Relaxed structures: MnFeTe2

A uniaxial stress strained MnFeTe2 along [0001]. Positive strain is tensile. The atoms and the rest of the lattice relaxed, so that the only stress is the imposed one.

MnFeTe2 (P-3m1), spin-polarized, relaxed in PBE (GPAW):
{"group": "P-3m1", "cell": {"a": 4.144, "c": 5.321}, "sites": [["Fe", "1a", 0, 0, 0], ["Mn", "1b", 0, 0, 0.5], ["Te", "2d", "1/3", "2/3", 0.2235]]}

MnFeTe2 (P-3m1), -1% uniaxial strain along [0001], spin-polarized, relaxed in PBE (GPAW):
{"group": "P-3m1", "cell": {"a": 4.153, "c": 5.272}, "sites": [["Fe", "1a", 0, 0, 0], ["Mn", "1b", 0, 0, 0.5], ["Te", "2d", "1/3", "2/3", 0.2245]]}

MnFeTe2 (P-3m1), -0.5% uniaxial strain along [0001], spin-polarized, relaxed in PBE (GPAW):
{"group": "P-3m1", "cell": {"a": 4.148, "c": 5.299}, "sites": [["Fe", "1a", 0, 0, 0], ["Mn", "1b", 0, 0, 0.5], ["Te", "2d", "1/3", "2/3", 0.2241]]}

MnFeTe2 (P-3m1), +0.5% uniaxial strain along [0001], spin-polarized, relaxed in PBE (GPAW):
{"group": "P-3m1", "cell": {"a": 4.137, "c": 5.352}, "sites": [["Fe", "1a", 0, 0, 0], ["Mn", "1b", 0, 0, 0.5], ["Te", "2d", "1/3", "2/3", 0.2231]]}

MnFeTe2 (P-3m1), +1% uniaxial strain along [0001], spin-polarized, relaxed in PBE (GPAW):
{"group": "P-3m1", "cell": {"a": 4.131, "c": 5.379}, "sites": [["Fe", "1a", 0, 0, 0], ["Mn", "1b", 0, 0, 0.5], ["Te", "2d", "1/3", "2/3", 0.2227]]}

MnFeTe2 (P-3m1), +1% uniaxial strain along [0001], other dimensions held, spin-polarized, relaxed in PBE (GPAW):
{"group": "P-3m1", "cell": {"a": 4.143, "c": 5.379}, "sites": [["Fe", "1a", 0, 0, 0], ["Mn", "1b", 0, 0, 0.5], ["Te", "2d", "1/3", "2/3", 0.2225]]}
